Computed properties of K2H2PF (Pm)

This crystal was modelled from Na2H2PF (Pm; itself made from NaOH by substitution) by replacing Na by K.

Structure relaxed by PBE in the program VASP. Also run on that structure: the hybrid PBE0@PBE (GPAW) and mBJ (VASP). Relaxed separately: the machine-learned potential PET-MAD-S 1.6.

Computing times, on virtual CPUs of a shared server
Method | k-points | One run
PBE (VASP) | 11×9×8 | not given
mBJ (VASP) | 11×9×8 | not given
PBE0@PBE (GPAW) | 6×5×4 | 7.5 min on 2 CPUs
PET-MAD-S 1.6 | n/a | under 1 s on 1 CPU
One run is the wall time to compute the 6-atom cell from scratch, at fixed geometry with those k-points, plus any analysis of its bands, orbitals and charges, which differs between methods.

A machine-learned potential finds that this structure, once disturbed, distorts and gains at least 259 meV per atom. The formation energy's elemental references include orthorhombic P.

The crystal is monoclinic (Pm). Its primitive cell in extended XYZ format, in Å:
6
Lattice="4.4106 0 -0.0924 0 4.8912 0 -2.199 0 5.9537" pbc="T T T"
H -0.75 0 2.361
H 2.001 2.446 4.032
F -0.35 0 1.452
K 1.196 0 4.613
K 1.115 2.446 1.341
P -0.987 2.446 3.877

At 0 K, PET-MAD-S 1.6 finds it unstable, with imaginary vibration at the zone centre (down to 462i cm⁻¹).

Property | Method and value
Band gap (eV) | PBE gives 0.94, PBE0@PBE gives 2.27, mBJ gives 3.02
Formation energy (eV/atom) | PBE gives −0.762, PET-MAD-S 1.6 gives −0.877
Volume per atom (Å³) | PBE gives 21.24, PET-MAD-S 1.6 gives 20.67
Harmonic-mean electron mass (m_e) | PBE gives 0.278

In PBE the gap is direct; the valence edge is mainly P p; the conduction edge is mainly P s and K s.